Relaxed structures: V2CO

Biaxial strain was applied to V2CO in the (0001) plane. Positive strain is tensile. Indices refer to the conventional cell of the ordered crystal (R-3m). On the cubic axes of the simpler crystal in which C and O aren't told apart, (0001) is of the type {111}. The atoms and the rest of the lattice relaxed, so that the only stress is the imposed one.

V2CO (R-3m), -1.5% biaxial strain in the (0001) plane, relaxed in PBEsol (VASP):
{"group": "R-3m", "cell": {"a": 2.881, "c": 14.77}, "sites": [["C", "3a", 0, 0, 0], ["O", "3b", 0, 0, 0.5], ["V", "6c", 0, 0, 0.2623]]}

V2CO (R-3m), -3% biaxial strain in the (0001) plane, relaxed in PBEsol (VASP):
{"group": "R-3m", "cell": {"a": 2.837, "c": 14.952}, "sites": [["C", "3a", 0, 0, 0], ["O", "3b", 0, 0, 0.5], ["V", "6c", 0, 0, 0.262]]}

V2CO (R-3m), -4.5% biaxial strain in the (0001) plane, relaxed in PBEsol (VASP):
{"group": "R-3m", "cell": {"a": 2.793, "c": 15.144}, "sites": [["C", "3a", 0, 0, 0], ["O", "3b", 0, 0, 0.5], ["V", "6c", 0, 0, 0.2617]]}

V2CO (R-3m), -4.5% biaxial strain in the (0001) plane, other dimensions held, relaxed in PBEsol (VASP):
{"group": "R-3m", "cell": {"a": 2.793, "c": 14.591}, "sites": [["C", "3a", 0, 0, 0], ["O", "3b", 0, 0, 0.5], ["V", "6c", 0, 0, 0.2612]]}
